Relaxed structures: SnGeSi

In SnGeSi, every Ge atom was replaced by C or Pb. Each began in the structure of SnGeSi, and the atoms and the lattice relaxed within its symmetry.

SnPbSi (Pm), held on the lattice of SnGeSi, relaxed in PBE (VASP):
{"group": "Pm", "cell": {"a": 5.956, "b": 4.208, "c": 12.66, "beta": 90.17}, "sites": [["Pb", "1a", 0.3283, 0, 0.0864], ["Pb", "1a", 0.3346, 0, 0.7697], ["Pb", "1a", 0.8689, 0, 0.9245], ["Pb", "1a", 0.9809, 0, 0.5477], ["Si", "1a", 0.341, 0, 0.368], ["Si", "1b", 0.4672, 0.5, 0.2945], ["Si", "1b", 0.4882, 0.5, 0.9246], ["Si", "1b", 0.794, 0.5, 0.4045], ["Sn", "1a", 0.9353, 0, 0.2854], ["Sn", "1b", 0.4311, 0.5, 0.5409], ["Sn", "1b", 0.7626, 0.5, 0.1195], ["Sn", "1b", 0.7678, 0.5, 0.7343]]}
